Crystal record: CdGeCrO4 (Pnma)

The starting structure is that of CaMnSiO4 (Pnma), with Mn replaced by Cr, Si replaced by Ge, and Ca replaced by Cd.

Method
VASP relaxed the atoms and the lattice in PBE+U, with PBE PAW potentials (O, Cr_pv, Ge_d, Cd), a 520 eV cutoff, Gaussian smearing of 0.05 eV, U = 3.7 eV on Cr d and 2×4×5 k-points along the computed cell's own vectors. r2SCAN was run once at that geometry, with no U, from the same starting spins. Its potential for Cr has the 3p shell in the core. The spins are collinear and spin–orbit coupling is left out, so no moment has an orbital part. An atom's moment is the part within a sphere round it, so the atoms' moments needn't add up to the cell's. In a test, such moments on V to Ni lay typically 0.2 to 0.4 μB from measured ordered moments. In a test, a search of spin orders like the one below ended with antiparallel spins for three in four known antiferromagnets, and with parallel ones for seven in eight ferromagnets.

Computing times, on virtual CPUs of a shared Intel Xeon server
Method | k-points | Work | Runs | Total CPU time
PBE+U (VASP) | 2×4×5 | 1 cell of 28 atoms, relaxed | 6 | 6.7 h
r2SCAN (VASP) | 2×4×5 | 1 cell of 28 atoms, fixed geometry | 1 | 2.1 h
A total includes any relaxation, mostly from another method's geometry, and further runs for band edges, spin states, other properties or references, whose cells and meshes can differ.

The PBE+U formation energy is against the pure elements, each relaxed by the same method but with no U on Cr. It includes the fitted corrections of Wang et al. (2021) that the Materials Project uses: −0.687 eV for each O and −1.999 eV for each Cr. In a test on known compounds, such values lay typically 0.05 eV per atom from measured enthalpies, and over 0.18 in one case of ten. It doesn't show whether the crystal is stable against other compounds.

Structure
The crystal is orthorhombic (Pnma). Its 28-atom cell in extended XYZ format, in Å:
28
Lattice="11.1706 0 0 0 6.5343 0 0 0 5.2037" pbc="T T T"
O 1.709 3.475 3.951
O 9.461 3.06 1.253
O 3.876 3.06 1.349
O 9.461 0.207 1.253
O 7.294 3.475 3.854
O 1.709 6.327 3.951
O 7.294 6.327 3.854
O 3.876 0.207 1.349
O 4.981 4.901 3.905
O 6.189 1.634 1.299
O 0.604 1.634 1.303
O 10.566 4.901 3.901
O 1.083 4.901 1.337
O 10.087 1.634 3.866
O 4.502 1.634 3.939
O 6.668 4.901 1.265
Cr 5.585 3.267 2.602
Cr 0 3.267 0
Cr 5.585 0 2.602
Cr 0 0 0
Ge 1.031 4.901 3.072
Ge 10.139 1.634 2.132
Ge 4.554 1.634 0.47
Ge 6.617 4.901 4.733
Cd 3.147 4.901 0.176
Cd 8.023 1.634 5.027
Cd 2.438 1.634 2.778
Cd 8.732 4.901 2.425

Spin moments in μB, in the same order of atoms:
PBE+U: 0.02 0.02 −0.02 −0.02 −0.02 −0.02 0.02 0.02 0.00 0.00 0.00 0.00 0.00 0.00 0.00 0.00 3.74 −3.74 −3.74 3.74 0.00 0.00 0.00 0.00 0.00 0.00 0.00 0.00
r2SCAN: 0.02 0.02 −0.02 −0.02 −0.02 −0.02 0.02 0.02 0.00 0.00 0.00 0.00 0.00 0.00 0.00 0.00 3.66 −3.66 −3.66 3.66 0.00 0.00 0.00 0.00 0.00 0.00 0.00 0.00

Results
Net spin moment of the 28-atom cell: PBE+U gives 0.00 μB, r2SCAN gives 0.00 μB
Formation energy: PBE+U gives −1.880 eV/atom
Volume: PBE+U gives 13.57 Å³ per atom

In PBE+U the state given has antiparallel spins that cancel, and a gap at the computed k-points. Its spins started with sizes of 4 μB on Cr. The crystal was first relaxed from a start with parallel spins, and two other patterns of signs were then tried at that geometry. The lower lay 18 meV per atom of Cr below the first state, so it was relaxed in its turn and is the one given. The first had parallel spins, with a net moment of 15.95 μB for this cell. An order that wasn't tried may lie lower. The relaxation kept the symmetry of the atoms and their starting spins. Any distortions of under 0.02 Å were then averaged out.